Crystal record: NbRh3Al2 (P4/mmm)

This crystal was modelled from VRh3Ga2 (P4/mmm) by replacing V by Nb, then replacing Ga by Al.

How was it computed?
r2SCAN: meta-GGA DFT (our DFT code), gave the structure
HSE06: hybrid DFT (our DFT code), relaxed for itself
PBEsol: plane-wave DFT (our DFT code), relaxed for itself
RPA@r2SCAN: random-phase approximation (VASP), at the r2SCAN geometry

Computing times, on virtual CPUs of a shared AMD EPYC server
Method | k-points | One run
r2SCAN (our DFT code) | 12×12×4 | 38 s on 1 CPU
PBEsol (our DFT code) | 12×12×4 | 25 s on 1 CPU
LAK (VASP) | 12×12×4 | not given
MS-PBEl (VASP) | 12×12×4 | not given
HSE06 (our DFT code) | 11×11×4 | 37 s on 4 CPUs
RPA@r2SCAN (VASP) | n/a | not given
PBEsol+DMFT (w2dynamics) | 16×16×6 | not given
One run is the wall time to compute the 6-atom cell from scratch, at fixed geometry with those k-points, plus any analysis of its bands, orbitals and charges, which differs between methods. The RPA's time for a cell covers about twenty starts of its program, on the primitive cell and several k-meshes, which count as one run. DMFT's k-points and times are for primitive cells, which can have fewer atoms, and one run covers its bands and all the iterations of its loop.

The RPA's numerical error is about 5 meV per atom in a crystal with a clear gap and 15 in one without, or at times three times that, so it doesn't resolve smaller differences. HSE06 tends to make a metal's bands too wide and its moments too large, so a GGA is often nearer to measurement. The density of states is a broadened average over interpolated bands, and can be 20% or more from the value at the Fermi level itself.

What does the calculation predict?
Property | r2SCAN | HSE06 | PBEsol | RPA@r2SCAN
Formation energy (eV/atom) | −0.961 | −1.127 | −0.897 | −0.915
Volume per atom (Å³) | 14.02 | 13.85 | 13.87 | n/a
Bulk modulus (GPa) | n/a | 231 | 225 | n/a
Density of states at E_F (states/eV per atom) | 0.32 | 0.26 | 0.34 | n/a
Shear modulus (GPa) | n/a | 121 | 118 | n/a
Debye temperature from elasticity (K) | n/a | 503 | 498 | n/a
Highest phonon at Γ (cm⁻¹) | 375 | n/a | 376 | n/a

It has no band gap in r2SCAN, and the states at the Fermi level are mainly Rh d and Nb d. It has none in HSE06 either. The machine-learned potential SevenNet-0 disagrees on the shear modulus, giving 48 GPa. Dynamical mean-field theory (PBEsol+DMFT in w2dynamics; U = 3 eV and J = 0.48 eV on Nb d; U = 4.5 eV and J = 0.67 eV on Rh d) describes the paramagnet at 600 K. Such results depend on U and J. The paramagnet is a Fermi liquid. It has a mass enhancement of 1.1 and no large unscreened d moment.

What is known of its stability?
At 0 K, r2SCAN finds no imaginary vibration at the zone centre.

Where are the atoms?
The crystal is tetragonal (P4/mmm). Its primitive cell in extended XYZ format, in Å:
6
Lattice="2.9059 0 0 0 2.9059 0 0 0 9.9593" pbc="T T T"
Nb 0 0 0
Al 0 0 3.425
Al 0 0 6.534
Rh 1.453 1.453 4.98
Rh 1.453 1.453 1.918
Rh 1.453 1.453 8.042